Relaxed structures from a DFT study of Mo on Al's site in Y3Al5O12 (Ia-3d)

They can include metastable forms and reference structures, such as a clean host or a free molecule. Learned potentials proposed many of the starting structures, and made any amorphous part.

A periodic cell (Al19MoO48Y12, charge -3, net moment 2 μB), relaxed in DD-RSH-CAM:
80
Lattice="6.0052 6.0052 -6.0052 6.0052 6.0052 6.0052 6.0052 -6.0052 -6.0052" pbc="T T T"
O 11.526 0.617 -10.117
Al 10.475 -0.026 -8.92
O 13.239 2.418 -8.601
O 9.341 1.199 -8.373
Al 12.01 3.018 -7.523
O 8.5 3.379 -7.235
O 7.804 -0.397 -6.595
O 6.678 -4.132 -6.513
O 11.417 1.796 -6.414
O 12.555 4.221 -6.371
Y 15.138 4.537 -6.066
Al 9.022 -1.51 -5.999
Al 6.024 -0.001 -6.005
Al 12.02 0.021 -6.015
Y 8.995 1.489 -6.008
Al 9.09 4.477 -6.018
Al 12.013 6.015 -5.989
O 6.686 1.76 -5.644
O 10.22 -0.353 -5.446
O 7.89 5.512 -5.348
O 13.774 6.361 -5.344
O 8.425 -2.593 -4.773
O 14.44 2.657 -4.798
O 9.64 3.329 -4.811
Y 6.075 -3.182 -4.536
Y 12.019 3.002 -4.528
Al 6.022 2.835 -4.43
O 12.372 0.686 -4.283
O 6.378 -0.527 -4.202
O 11.616 5.417 -4.219
O 8.667 1.21 -3.575
O 9.425 7.236 -3.585
O 15.36 4.782 -3.5
O 7.218 3.518 -3.359
O 4.826 2.312 -3.262
O 13.231 8.44 -3.341
Y 7.493 6.084 -3.13
Y 4.542 -0.009 -2.964
Al 7.534 0.002 -2.997
Al 3.005 3 -2.997
Al 9.004 3.007 -3.003
Al 10.505 6.004 -2.991
Y 13.492 6.024 -3.003
Al 9.015 9.009 -3
Y 10.541 -0.062 -2.907
O 4.807 -2.425 -2.663
O 10.79 2.485 -2.651
O 13.206 3.633 -2.681
O 2.651 1.223 -2.494
O 8.622 -1.234 -2.433
O 9.357 4.803 -2.434
O 6.427 0.578 -1.758
O 5.654 5.388 -1.761
O 11.655 6.517 -1.784
Y 6.001 3.038 -1.456
Al 12 3.072 -1.537
Y 11.987 9.25 -1.42
O 8.34 2.717 -1.184
O 3.58 3.351 -1.192
O 9.575 8.631 -1.244
O 9.995 0.54 -0.743
O 4.232 -0.341 -0.61
O 7.819 6.379 -0.549
O 11.402 4.218 -0.344
Mo 11.889 11.833 -0.134
Al 8.869 1.562 0.023
Y 9.056 4.538 -0.011
Al 9.024 7.54 -0.008
Y 2.859 1.485 0.076
O 5.48 1.808 0.383
O 6.588 4.248 0.424
O 10.253 6.425 0.576
O 11.182 9.933 0.59
O 9.536 2.64 1.216
Al 6.012 3.015 1.545
O 8.73 4.83 2.313
O 4.77 3.596 2.621
Al 7.579 6.057 2.813
Al 9.013 3.008 2.993
O 6.537 5.31 3.914
